Relaxed structures: ScCu2In

In ScCu2In, one In atom in 8 was replaced by Al, Cd or Pb. All runs used one cell of 32 atoms, in which the atoms and the lattice relaxed.

ScCu2In (Fm-3m), relaxed in r2SCAN (VASP):
{"group": "Fm-3m", "cell": {"a": 6.369}, "sites": [["Cu", "8c", 0.25, 0.25, 0.25], ["In", "4a", 0, 0, 0], ["Sc", "4b", 0, 0, 0.5]]}

Al substituting for In in ScCu2In (Fm-3m), 1 in 8, relaxed in r2SCAN (VASP):
{"group": "Fm-3m", "cell": {"a": 12.686}, "sites": [["Al", "4a", 0, 0, 0], ["Cu", "32f", 0.1194, 0.1194, 0.1194], ["Cu", "32f", 0.1248, 0.1248, 0.3752], ["In", "4b", 0, 0, 0.5], ["In", "24d", 0, 0.25, 0.25], ["Sc", "8c", 0.25, 0.25, 0.25], ["Sc", "24e", 0, 0, 0.2502]]}

Al substituting for In in ScCu2In (Fm-3m), 1 in 8, relaxed in PBE (VASP):
{"group": "Fm-3m", "cell": {"a": 12.806}, "sites": [["Al", "4a", 0, 0, 0], ["Cu", "32f", 0.1192, 0.1192, 0.1192], ["Cu", "32f", 0.1249, 0.1249, 0.3751], ["In", "4b", 0, 0, 0.5], ["In", "24d", 0, 0.25, 0.25], ["Sc", "8c", 0.25, 0.25, 0.25], ["Sc", "24e", 0, 0, 0.2504]]}

Cd substituting for In in ScCu2In (Fm-3m), 1 in 8, relaxed in r2SCAN (VASP):
{"group": "Fm-3m", "cell": {"a": 12.733}, "sites": [["Cd", "4a", 0, 0, 0], ["Cu", "32f", 0.1247, 0.1247, 0.1247], ["Cu", "32f", 0.125, 0.125, 0.375], ["In", "4b", 0, 0, 0.5], ["In", "24d", 0, 0.25, 0.25], ["Sc", "8c", 0.25, 0.25, 0.25], ["Sc", "24e", 0, 0, 0.2497]]}

Cd substituting for In in ScCu2In (Fm-3m), 1 in 8, relaxed in PBE (VASP):
{"group": "Fm-3m", "cell": {"a": 12.854}, "sites": [["Cd", "4a", 0, 0, 0], ["Cu", "32f", 0.1246, 0.1246, 0.1246], ["Cu", "32f", 0.1251, 0.1251, 0.3749], ["In", "4b", 0, 0, 0.5], ["In", "24d", 0, 0.25, 0.25], ["Sc", "8c", 0.25, 0.25, 0.25], ["Sc", "24e", 0, 0, 0.2498]]}

Pb substituting for In in ScCu2In (Fm-3m), 1 in 8, relaxed in r2SCAN (VASP):
{"group": "Fm-3m", "cell": {"a": 12.771}, "sites": [["Cu", "32f", 0.1249, 0.1249, 0.3751], ["Cu", "32f", 0.128, 0.128, 0.128], ["In", "4b", 0, 0, 0.5], ["In", "24d", 0, 0.25, 0.25], ["Pb", "4a", 0, 0, 0], ["Sc", "8c", 0.25, 0.25, 0.25], ["Sc", "24e", 0, 0, 0.2503]]}

Pb substituting for In in ScCu2In (Fm-3m), 1 in 8, relaxed in PBE (VASP):
{"group": "Fm-3m", "cell": {"a": 12.894}, "sites": [["Cu", "32f", 0.1248, 0.1248, 0.3752], ["Cu", "32f", 0.128, 0.128, 0.128], ["In", "4b", 0, 0, 0.5], ["In", "24d", 0, 0.25, 0.25], ["Pb", "4a", 0, 0, 0], ["Sc", "8c", 0.25, 0.25, 0.25], ["Sc", "24e", 0, 0, 0.2503]]}
